Relaxed structures: Al3B3As4Sb2

In Al3B3As4Sb2, every Al atom was replaced by Ga or In. Each began in the structure of Al3B3As4Sb2, and the atoms and the lattice relaxed within its symmetry.

Al3B3As4Sb2 (P3m1), relaxed in r2SCAN (VASP):
{"group": "P3m1", "cell": {"a": 3.809, "c": 19.112}, "sites": [["Al", "1b", "1/3", "2/3", 0.6662], ["Al", "1c", "2/3", "1/3", 0.3198], ["Al", "1c", "2/3", "1/3", 0.8423], ["As", "1a", 0, 0, 0.891], ["As", "1b", "1/3", "2/3", 0.5372], ["As", "1c", "2/3", "1/3", 0.1916], ["As", "1c", "2/3", "1/3", 0.7148], ["B", "1a", 0, 0, 0.0005], ["B", "1a", 0, 0, 0.5042], ["B", "1b", "1/3", "2/3", 0.1584], ["Sb", "1a", 0, 0, 0.3849], ["Sb", "1b", "1/3", "2/3", 0.0392]]}

Al3B3As4Sb2 (P3m1), relaxed in PBEsol (VASP):
{"group": "P3m1", "cell": {"a": 3.777, "c": 19.198}, "sites": [["Al", "1b", "1/3", "2/3", 0.6656], ["Al", "1c", "2/3", "1/3", 0.3178], ["Al", "1c", "2/3", "1/3", 0.8425], ["As", "1a", 0, 0, 0.8925], ["As", "1b", "1/3", "2/3", 0.5367], ["As", "1c", "2/3", "1/3", 0.1898], ["As", "1c", "2/3", "1/3", 0.7155], ["B", "1a", 0, 0, 0.0011], ["B", "1a", 0, 0, 0.5049], ["B", "1b", "1/3", "2/3", 0.1578], ["Sb", "1a", 0, 0, 0.3863], ["Sb", "1b", "1/3", "2/3", 0.0394]]}

Al3B3As4Sb2 (P3m1), relaxed in AM05 (Quantum ESPRESSO):
{"group": "P3m1", "cell": {"a": 3.777, "c": 19.179}, "sites": [["Al", "1b", "1/3", "2/3", 0.6654], ["Al", "1c", "2/3", "1/3", 0.3182], ["Al", "1c", "2/3", "1/3", 0.8426], ["As", "1a", 0, 0, 0.8927], ["As", "1b", "1/3", "2/3", 0.5363], ["As", "1c", "2/3", "1/3", 0.19], ["As", "1c", "2/3", "1/3", 0.7154], ["B", "1a", 0, 0, 0.0015], ["B", "1a", 0, 0, 0.5043], ["B", "1b", "1/3", "2/3", 0.1578], ["Sb", "1a", 0, 0, 0.3861], ["Sb", "1b", "1/3", "2/3", 0.0396]]}

In3B3As4Sb2 (P3m1), unstable to distortion according to a learned potential, relaxed in PBEsol (VASP):
{"group": "P3m1", "cell": {"a": 3.88, "c": 20.27}, "sites": [["As", "1a", 0, 0, 0.9049], ["As", "1b", "1/3", "2/3", 0.5301], ["As", "1c", "2/3", "1/3", 0.1828], ["As", "1c", "2/3", "1/3", 0.719], ["B", "1a", 0, 0, 0.0068], ["B", "1a", 0, 0, 0.5017], ["B", "1b", "1/3", "2/3", 0.1545], ["In", "1b", "1/3", "2/3", 0.6599], ["In", "1c", "2/3", "1/3", 0.3124], ["In", "1c", "2/3", "1/3", 0.8459], ["Sb", "1a", 0, 0, 0.3898], ["Sb", "1b", "1/3", "2/3", 0.0423]]}

In3B3As4Sb2 (P3m1), unstable to distortion according to a learned potential, relaxed in AM05 (Quantum ESPRESSO):
{"group": "P3m1", "cell": {"a": 3.888, "c": 20.234}, "sites": [["As", "1a", 0, 0, 0.9049], ["As", "1b", "1/3", "2/3", 0.5298], ["As", "1c", "2/3", "1/3", 0.183], ["As", "1c", "2/3", "1/3", 0.7188], ["B", "1a", 0, 0, 0.0071], ["B", "1a", 0, 0, 0.5011], ["B", "1b", "1/3", "2/3", 0.1546], ["In", "1b", "1/3", "2/3", 0.66], ["In", "1c", "2/3", "1/3", 0.3127], ["In", "1c", "2/3", "1/3", 0.8462], ["Sb", "1a", 0, 0, 0.3895], ["Sb", "1b", "1/3", "2/3", 0.0424]]}

Ga3B3As4Sb2 (P3m1), held on the lattice of Al3B3As4Sb2, relaxed in PBEsol (VASP) (doubtful: two programs disagree under PBEsol):
{"group": "P3m1", "cell": {"a": 3.776, "c": 19.199}, "sites": [["As", "1a", 0, 0, 0.8919], ["As", "1b", "1/3", "2/3", 0.5367], ["As", "1c", "2/3", "1/3", 0.1913], ["As", "1c", "2/3", "1/3", 0.7152], ["B", "1a", 0, 0, 0.0006], ["B", "1a", 0, 0, 0.5044], ["B", "1b", "1/3", "2/3", 0.1589], ["Ga", "1b", "1/3", "2/3", 0.6654], ["Ga", "1c", "2/3", "1/3", 0.3186], ["Ga", "1c", "2/3", "1/3", 0.8423], ["Sb", "1a", 0, 0, 0.3851], ["Sb", "1b", "1/3", "2/3", 0.0396]]}
